Monoclinic Ti10AlGa from first principles

Ti10AlGa was built from Ti5Al (Cmmm) by replacing 50% of the Al by Ga in an ordered pattern.

r2SCAN: meta-GGA DFT (our DFT code), gave the structure
HSE06: hybrid DFT (our DFT code), relaxed for itself
PBEsol: plane-wave DFT (our DFT code), relaxed for itself
PET-OMat-S: machine-learned potential, relaxed for itself

Computing times, on virtual CPUs of a shared Intel Xeon server
Method | k-points | One run
r2SCAN (our DFT code) | 6×6×6 | 3.5 min on 1 CPU
PBEsol (our DFT code) | 6×6×6 | 2.1 min on 1 CPU
r2SCAN+SOC (our DFT code) | 6×6×6 | 3.1 min on 4 CPUs
TM (VASP) | 6×6×6 | not given
HSE06 (our DFT code) | 6×6×6 | 85 s on 12 CPUs
PET-OMat-S | n/a | under 1 s on 1 CPU
One run is the wall time to compute the 12-atom cell from scratch, at fixed geometry with those k-points, plus any analysis of its bands, orbitals and charges, which differs between methods.

HSE06 tends to make a metal's bands too wide and its moments too large, so a GGA is often nearer to measurement. The density of states is a broadened average over interpolated bands, and can be 20% or more from the value at the Fermi level itself.

The crystal is monoclinic (C2/m). Its primitive cell in POSCAR format:
Ti10AlGa
1.0
4.0531 0 4.0334
-4.0531 0 4.0334
2.0265 -6.1306 0
Ga Al Ti
1 1 10
Direct
0.5 0 0
0 0.5 0
0 0 0
0.5 0.5 0
0.1677 0.8336 0.3319
0.6664 0.3323 0.3319
0.3336 0.6677 0.6681
0.8323 0.1664 0.6681
0.3329 0.1671 0.6713
0.8321 0.6679 0.6688
0.6671 0.8329 0.3287
0.1679 0.3321 0.3312

Formation energy (eV/atom): r2SCAN gives −0.187, HSE06 gives −0.161, PBEsol gives −0.189, PET-OMat-S gives −0.178
Volume per atom (Å³): r2SCAN gives 16.70, HSE06 gives 16.68, PBEsol gives 16.19, PET-OMat-S gives 16.86
Bulk modulus (GPa): PBEsol gives 120, PET-OMat-S gives 105
Density of states within 0.4 eV of E_F (states/eV per atom): r2SCAN gives 1.18, HSE06 gives 0.84, PBEsol gives 1.26
Shear modulus (GPa): PBEsol gives 49, PET-OMat-S gives 37
Debye temperature from elasticity (K): PBEsol gives 414, PET-OMat-S gives 366

It has no band gap in r2SCAN, and the states at the Fermi level are mainly Ti d. It has none in HSE06 either.

At 0 K, r2SCAN finds no imaginary vibration at the zone centre.